Relaxed structures: HfPt6Ag

In HfPt6Ag, a fraction x of the Hf atoms was replaced by Zr. Every composition used one cell of 16 atoms with 2 of these sites, and the atoms and the lattice relaxed.

HfPt6Ag (P4/mmm), relaxed in PBEsol (VASP):
{"group": "P4/mmm", "cell": {"a": 3.966, "c": 7.891}, "sites": [["Ag", "1b", 0, 0, 0.5], ["Hf", "1a", 0, 0, 0], ["Pt", "1c", 0.5, 0.5, 0], ["Pt", "1d", 0.5, 0.5, 0.5], ["Pt", "4i", 0, 0.5, 0.247]]}

ZrPt6Ag (P4/mmm), relaxed in PBEsol (VASP):
{"group": "P4/mmm", "cell": {"a": 3.974, "c": 7.91}, "sites": [["Ag", "1b", 0, 0, 0.5], ["Pt", "1c", 0.5, 0.5, 0], ["Pt", "1d", 0.5, 0.5, 0.5], ["Pt", "4i", 0, 0.5, 0.2486], ["Zr", "1a", 0, 0, 0]]}
